Relaxed structures: Ac3O4Br

In Ac3O4Br, every Ac atom was replaced by La or Lu. Each began in the structure of Ac3O4Br, and the atoms and the lattice relaxed within its symmetry.

Ac3O4Br (P4/mmm), relaxed in r2SCAN (our DFT code):
{"group": "P4/mmm", "cell": {"a": 4.235, "c": 9.87}, "sites": [["Ac", "1a", 0, 0, 0], ["Ac", "2h", 0.5, 0.5, 0.2676], ["Br", "1b", 0, 0, 0.5], ["O", "4i", 0, 0.5, 0.157]]}

Ac3O4Br (P4/mmm), relaxed in PBEsol (our DFT code):
{"group": "P4/mmm", "cell": {"a": 4.19, "c": 9.719}, "sites": [["Ac", "1a", 0, 0, 0], ["Ac", "2h", 0.5, 0.5, 0.2706], ["Br", "1b", 0, 0, 0.5], ["O", "4i", 0, 0.5, 0.1579]]}

Ac3O4Br (P4/mmm), relaxed in AM05 (VASP):
{"group": "P4/mmm", "cell": {"a": 4.202, "c": 9.84}, "sites": [["Ac", "1a", 0, 0, 0], ["Ac", "2h", 0.5, 0.5, 0.2668], ["Br", "1b", 0, 0, 0.5], ["O", "4i", 0, 0.5, 0.1562]]}

La3O4Br (P4/mmm), unstable to distortion according to a learned potential, relaxed in PBEsol (our DFT code):
{"group": "P4/mmm", "cell": {"a": 4.064, "c": 9.391}, "sites": [["Br", "1b", 0, 0, 0.5], ["La", "1a", 0, 0, 0], ["La", "2h", 0.5, 0.5, 0.2663], ["O", "4i", 0, 0.5, 0.1565]]}

La3O4Br (P4/mmm), unstable to distortion according to a learned potential, relaxed in AM05 (VASP):
{"group": "P4/mmm", "cell": {"a": 4.072, "c": 9.495}, "sites": [["Br", "1b", 0, 0, 0.5], ["La", "1a", 0, 0, 0], ["La", "2h", 0.5, 0.5, 0.2631], ["O", "4i", 0, 0.5, 0.1551]]}

Lu3O4Br (P4/mmm), unstable to distortion according to a learned potential, relaxed in r2SCAN (our DFT code):
{"group": "P4/mmm", "cell": {"a": 3.828, "c": 8.864}, "sites": [["Br", "1b", 0, 0, 0.5], ["Lu", "1a", 0, 0, 0], ["Lu", "2h", 0.5, 0.5, 0.2523], ["O", "4i", 0, 0.5, 0.1522]]}

Lu3O4Br (P4/mmm), unstable to distortion according to a learned potential, relaxed in PBEsol (our DFT code):
{"group": "P4/mmm", "cell": {"a": 3.806, "c": 8.778}, "sites": [["Br", "1b", 0, 0, 0.5], ["Lu", "1a", 0, 0, 0], ["Lu", "2h", 0.5, 0.5, 0.2546], ["O", "4i", 0, 0.5, 0.1528]]}

Lu3O4Br (P4/mmm), unstable to distortion according to a learned potential, relaxed in AM05 (VASP):
{"group": "P4/mmm", "cell": {"a": 3.822, "c": 8.861}, "sites": [["Br", "1b", 0, 0, 0.5], ["Lu", "1a", 0, 0, 0], ["Lu", "2h", 0.5, 0.5, 0.2527], ["O", "4i", 0, 0.5, 0.1519]]}

La3O4Br (P4/mmm), held on the lattice of Ac3O4Br, relaxed in r2SCAN (our DFT code):
{"group": "P4/mmm", "cell": {"a": 4.235, "c": 9.87}, "sites": [["Br", "1b", 0, 0, 0.5], ["La", "1a", 0, 0, 0], ["La", "2h", 0.5, 0.5, 0.2494], ["O", "4i", 0, 0.5, 0.15]]}

La3O4Br (P4/mmm), held on the lattice of Ac3O4Br, relaxed in PBEsol (our DFT code):
{"group": "P4/mmm", "cell": {"a": 4.19, "c": 9.72}, "sites": [["Br", "1b", 0, 0, 0.5], ["La", "1a", 0, 0, 0], ["La", "2h", 0.5, 0.5, 0.2517], ["O", "4i", 0, 0.5, 0.1507]]}

La3O4Br (P4/mmm), held on the lattice of Ac3O4Br, relaxed in AM05 (VASP):
{"group": "P4/mmm", "cell": {"a": 4.202, "c": 9.839}, "sites": [["Br", "1b", 0, 0, 0.5], ["La", "1a", 0, 0, 0], ["La", "2h", 0.5, 0.5, 0.2482], ["O", "4i", 0, 0.5, 0.1491]]}
